Relaxed structures: LiNbO3

A uniaxial stress strained LiNbO3 along [1-100]. Positive strain is tensile. The atoms and the rest of the lattice relaxed, so that the only stress is the imposed one.

LiNbO3 (R-3), relaxed in HSE06 (VASP):
{"group": "R-3", "cell": {"a": 5.195, "c": 14.276}, "sites": [["Li", "6c", 0, 0, 0.1431], ["Nb", "6c", 0, 0, 0.3552], ["O", "18f", 0.015, 0.6354, 0.923]]}

LiNbO3 (R-3), +0.75% uniaxial strain along [1-100], relaxed in HSE06 (VASP):
{"group": "P-1", "cell": {"a": 5.174, "b": 5.218, "c": 5.62, "alpha": 62.34, "beta": 89.77, "gamma": 60.29}, "sites": [["Li", "2i", 0.142, 0.7149, 0.4298], ["Nb", "2i", 0.3551, 0.2884, 0.0657], ["O", "2i", 0.0613, 0.4799, 0.2318], ["O", "2i", 0.2897, 0.7717, 0.7693], ["O", "2i", 0.4538, 0.8332, 0.23]]}

LiNbO3 (R-3), +0.75% uniaxial strain along [1-100], relaxed in PBEsol (Quantum ESPRESSO):
{"group": "P-1", "cell": {"a": 5.175, "b": 5.219, "c": 5.592, "alpha": 62.2, "beta": 62.61, "gamma": 60.28}, "sites": [["Li", "2i", 0.1418, 0.1442, 0.571], ["Nb", "2i", 0.3554, 0.3541, 0.9338], ["O", "2i", 0.0613, 0.7151, 0.7654], ["O", "2i", 0.2856, 0.5413, 0.2336], ["O", "2i", 0.4546, 0.0621, 0.7669]]}

LiNbO3 (R-3), +0.75% uniaxial strain along [1-100], relaxed in r2SCAN (VASP):
{"group": "P-1", "cell": {"a": 5.183, "b": 5.227, "c": 5.59, "alpha": 90.52, "beta": 117.41, "gamma": 119.71}, "sites": [["Li", "2i", 0.2878, 0.1437, 0.4323], ["Nb", "2i", 0.2884, 0.6449, 0.9307], ["O", "2i", 0.1725, 0.4572, 0.2339], ["O", "2i", 0.2227, 0.2845, 0.7651], ["O", "2i", 0.4837, 0.9378, 0.7663]]}

LiNbO3 (R-3), +1.5% uniaxial strain along [1-100], relaxed in HSE06 (VASP):
{"group": "P-1", "cell": {"a": 5.152, "b": 5.243, "c": 5.614, "alpha": 62.18, "beta": 89.52, "gamma": 60.57}, "sites": [["Li", "2i", 0.1399, 0.7178, 0.4279], ["Nb", "2i", 0.3548, 0.2875, 0.0653], ["O", "2i", 0.0609, 0.4783, 0.2327], ["O", "2i", 0.2917, 0.7696, 0.7698], ["O", "2i", 0.4502, 0.8358, 0.2289]]}

LiNbO3 (R-3), +1.5% uniaxial strain along [1-100], relaxed in PBEsol (Quantum ESPRESSO):
{"group": "P-1", "cell": {"a": 5.155, "b": 5.244, "c": 5.589, "alpha": 62.07, "beta": 62.88, "gamma": 60.56}, "sites": [["Li", "2i", 0.1403, 0.1453, 0.5714], ["Nb", "2i", 0.3553, 0.3528, 0.934], ["O", "2i", 0.0615, 0.7141, 0.7646], ["O", "2i", 0.2872, 0.5395, 0.2334], ["O", "2i", 0.4523, 0.0631, 0.7678]]}

LiNbO3 (R-3), +1.5% uniaxial strain along [1-100], relaxed in r2SCAN (VASP):
{"group": "P-1", "cell": {"a": 5.164, "b": 5.251, "c": 5.583, "alpha": 91.15, "beta": 117.09, "gamma": 119.43}, "sites": [["Li", "2i", 0.2867, 0.145, 0.4321], ["Nb", "2i", 0.2899, 0.6463, 0.931], ["O", "2i", 0.1723, 0.4589, 0.2336], ["O", "2i", 0.2238, 0.2854, 0.7642], ["O", "2i", 0.4849, 0.9368, 0.767]]}

LiNbO3 (R-3), +2.25% uniaxial strain along [1-100], relaxed in HSE06 (VASP):
{"group": "P-1", "cell": {"a": 5.133, "b": 5.267, "c": 5.608, "alpha": 62.04, "beta": 89.26, "gamma": 60.86}, "sites": [["Li", "2i", 0.1365, 0.7208, 0.4271], ["Nb", "2i", 0.3543, 0.2867, 0.0649], ["O", "2i", 0.06, 0.4769, 0.2336], ["O", "2i", 0.294, 0.7673, 0.7702], ["O", "2i", 0.4467, 0.8385, 0.2277]]}

LiNbO3 (R-3), +2.25% uniaxial strain along [1-100], relaxed in PBEsol (Quantum ESPRESSO):
{"group": "P-1", "cell": {"a": 5.135, "b": 5.268, "c": 5.587, "alpha": 61.9, "beta": 63.14, "gamma": 60.84}, "sites": [["Li", "2i", 0.1387, 0.1467, 0.5718], ["Nb", "2i", 0.3551, 0.3516, 0.9343], ["O", "2i", 0.0615, 0.7133, 0.7638], ["O", "2i", 0.2889, 0.5376, 0.2331], ["O", "2i", 0.4499, 0.0642, 0.7687]]}

LiNbO3 (R-3), +2.25% uniaxial strain along [1-100], relaxed in r2SCAN (VASP):
{"group": "P-1", "cell": {"a": 5.143, "b": 5.276, "c": 5.58, "alpha": 61.96, "beta": 63.19, "gamma": 60.84}, "sites": [["Li", "2i", 0.1392, 0.1458, 0.5695], ["Nb", "2i", 0.356, 0.3524, 0.9313], ["O", "2i", 0.0616, 0.7139, 0.7635], ["O", "2i", 0.2881, 0.5396, 0.2333], ["O", "2i", 0.4493, 0.0644, 0.7679]]}

LiNbO3 (R-3), +2.25% uniaxial strain along [1-100], other dimensions held, relaxed in HSE06 (VASP):
{"group": "P-1", "cell": {"a": 5.195, "b": 5.283, "c": 5.634, "alpha": 62.38, "beta": 62.55, "gamma": 60.55}, "sites": [["Li", "2i", 0.1425, 0.1445, 0.5721], ["Nb", "2i", 0.3551, 0.3523, 0.9352], ["O", "2i", 0.0647, 0.7054, 0.7685], ["O", "2i", 0.2922, 0.5394, 0.2302], ["O", "2i", 0.4556, 0.063, 0.7712]]}

LiNbO3 (R-3), +2.25% uniaxial strain along [1-100], other dimensions held, relaxed in PBEsol (Quantum ESPRESSO):
{"group": "P-1", "cell": {"a": 5.195, "b": 5.283, "c": 5.605, "alpha": 62.22, "beta": 62.39, "gamma": 60.55}, "sites": [["Li", "2i", 0.1427, 0.1444, 0.5718], ["Nb", "2i", 0.3554, 0.3525, 0.9345], ["O", "2i", 0.0641, 0.7092, 0.7657], ["O", "2i", 0.2887, 0.5389, 0.2331], ["O", "2i", 0.4561, 0.0619, 0.7684]]}

LiNbO3 (R-3), +2.25% uniaxial strain along [1-100], other dimensions held, relaxed in r2SCAN (VASP):
{"group": "P-1", "cell": {"a": 5.203, "b": 5.291, "c": 5.608, "alpha": 62.19, "beta": 62.36, "gamma": 60.55}, "sites": [["Li", "2i", 0.143, 0.1444, 0.5689], ["Nb", "2i", 0.3563, 0.3534, 0.9317], ["O", "2i", 0.0646, 0.7099, 0.7652], ["O", "2i", 0.2879, 0.5402, 0.2335], ["O", "2i", 0.4552, 0.0625, 0.7678]]}
